Relaxed structures: SnSi2Ge3

Hydrostatic pressure was applied to SnSi2Ge3. The atoms and the lattice relaxed at each pressure.

SnSi2Ge3 (P3m1), at 1 GPa, relaxed in PBEsol (VASP):
{"group": "P3m1", "cell": {"a": 4.027, "c": 9.911}, "sites": [["Ge", "1a", 0, 0, 0.7333], ["Ge", "1b", "1/3", "2/3", 0.4166], ["Ge", "1c", "2/3", "1/3", 0.1022], ["Si", "1b", "1/3", "2/3", 0.6585], ["Si", "1c", "2/3", "1/3", 0.3414], ["Sn", "1a", 0, 0, 0.9981]]}

SnSi2Ge3 (P3m1), at 1 GPa, relaxed in PBE (GPAW):
{"group": "P3m1", "cell": {"a": 4.081, "c": 10.051}, "sites": [["Ge", "1a", 0, 0, 0.7334], ["Ge", "1b", "1/3", "2/3", 0.4167], ["Ge", "1c", "2/3", "1/3", 0.102], ["Si", "1b", "1/3", "2/3", 0.6583], ["Si", "1c", "2/3", "1/3", 0.3413], ["Sn", "1a", 0, 0, 0.9983]]}

SnSi2Ge3 (P3m1), at 2 GPa, relaxed in PBEsol (VASP):
{"group": "P3m1", "cell": {"a": 4.008, "c": 9.872}, "sites": [["Ge", "1a", 0, 0, 0.7331], ["Ge", "1b", "1/3", "2/3", 0.4166], ["Ge", "1c", "2/3", "1/3", 0.1024], ["Si", "1b", "1/3", "2/3", 0.6585], ["Si", "1c", "2/3", "1/3", 0.3416], ["Sn", "1a", 0, 0, 0.9978]]}

SnSi2Ge3 (P3m1), at 2 GPa, relaxed in PBE (GPAW):
{"group": "P3m1", "cell": {"a": 4.06, "c": 10.004}, "sites": [["Ge", "1a", 0, 0, 0.7333], ["Ge", "1b", "1/3", "2/3", 0.4167], ["Ge", "1c", "2/3", "1/3", 0.1021], ["Si", "1b", "1/3", "2/3", 0.6584], ["Si", "1c", "2/3", "1/3", 0.3414], ["Sn", "1a", 0, 0, 0.998]]}

SnSi2Ge3 (P3m1), at 3 GPa, relaxed in PBEsol (VASP):
{"group": "P3m1", "cell": {"a": 3.99, "c": 9.835}, "sites": [["Ge", "1a", 0, 0, 0.733], ["Ge", "1b", "1/3", "2/3", 0.4167], ["Ge", "1c", "2/3", "1/3", 0.1026], ["Si", "1b", "1/3", "2/3", 0.6585], ["Si", "1c", "2/3", "1/3", 0.3417], ["Sn", "1a", 0, 0, 0.9974]]}

SnSi2Ge3 (P3m1), at 3 GPa, relaxed in PBE (GPAW):
{"group": "P3m1", "cell": {"a": 4.041, "c": 9.961}, "sites": [["Ge", "1a", 0, 0, 0.7332], ["Ge", "1b", "1/3", "2/3", 0.4168], ["Ge", "1c", "2/3", "1/3", 0.1023], ["Si", "1b", "1/3", "2/3", 0.6585], ["Si", "1c", "2/3", "1/3", 0.3416], ["Sn", "1a", 0, 0, 0.9977]]}
